Relaxed structures: Ca2RhAgN

In Ca2RhAgN, a fraction x of the Rh atoms was replaced by Ir. Every composition used one cell of 10 atoms with 2 of these sites, and the atoms and the lattice relaxed.

Ca2RhAgN (P4/mmm), relaxed in SOGGA11 (VASP):
{"group": "P4/mmm", "cell": {"a": 5.167, "c": 3.772}, "sites": [["Ag", "1c", 0.5, 0.5, 0], ["Ca", "2e", 0, 0.5, 0.5], ["N", "1b", 0, 0, 0.5], ["Rh", "1a", 0, 0, 0]]}

Ca4IrRhAg2N2 (I4/mmm), relaxed in PBEsol (our DFT code):
{"group": "I4/mmm", "cell": {"a": 7.052, "c": 7.518}, "sites": [["Ag", "4c", 0, 0.5, 0], ["Ca", "8f", 0.25, 0.25, 0.25], ["Ir", "2a", 0, 0, 0], ["N", "4e", 0, 0, 0.2492], ["Rh", "2b", 0, 0, 0.5]]}

Ca4IrRhAg2N2 (I4/mmm), relaxed in SOGGA11 (VASP):
{"group": "I4/mmm", "cell": {"a": 7.298, "c": 7.578}, "sites": [["Ag", "4c", 0, 0.5, 0], ["Ca", "8f", 0.25, 0.25, 0.25], ["Ir", "2a", 0, 0, 0], ["N", "4e", 0, 0, 0.2521], ["Rh", "2b", 0, 0, 0.5]]}

Ca4IrRhAg2N2 (I4/mmm), relaxed in HSE06 (our DFT code):
{"group": "I4/mmm", "cell": {"a": 7.2, "c": 7.513}, "sites": [["Ag", "4c", 0, 0.5, 0], ["Ca", "8f", 0.25, 0.25, 0.25], ["Ir", "2a", 0, 0, 0], ["N", "4e", 0, 0, 0.2482], ["Rh", "2b", 0, 0, 0.5]]}

Ca4IrRhAg2N2 (I4/mmm), relaxed in LDA (SIESTA):
{"group": "I4/mmm", "cell": {"a": 6.911, "c": 7.488}, "sites": [["Ag", "4c", 0, 0.5, 0], ["Ca", "8f", 0.25, 0.25, 0.25], ["Ir", "2a", 0, 0, 0], ["N", "4e", 0, 0, 0.2491], ["Rh", "2b", 0, 0, 0.5]]}

Ca2IrAgN (P4/mmm), relaxed in r2SCAN (our DFT code):
{"group": "P4/mmm", "cell": {"a": 5.054, "c": 3.766}, "sites": [["Ag", "1c", 0.5, 0.5, 0], ["Ca", "2e", 0, 0.5, 0.5], ["Ir", "1a", 0, 0, 0], ["N", "1b", 0, 0, 0.5]]}

Ca2IrAgN (P4/mmm), relaxed in PBEsol (our DFT code):
{"group": "P4/mmm", "cell": {"a": 4.995, "c": 3.753}, "sites": [["Ag", "1c", 0.5, 0.5, 0], ["Ca", "2e", 0, 0.5, 0.5], ["Ir", "1a", 0, 0, 0], ["N", "1b", 0, 0, 0.5]]}

Ca2IrAgN (P4/mmm), relaxed in HSE06 (our DFT code):
{"group": "P4/mmm", "cell": {"a": 5.1, "c": 3.748}, "sites": [["Ag", "1c", 0.5, 0.5, 0], ["Ca", "2e", 0, 0.5, 0.5], ["Ir", "1a", 0, 0, 0], ["N", "1b", 0, 0, 0.5]]}
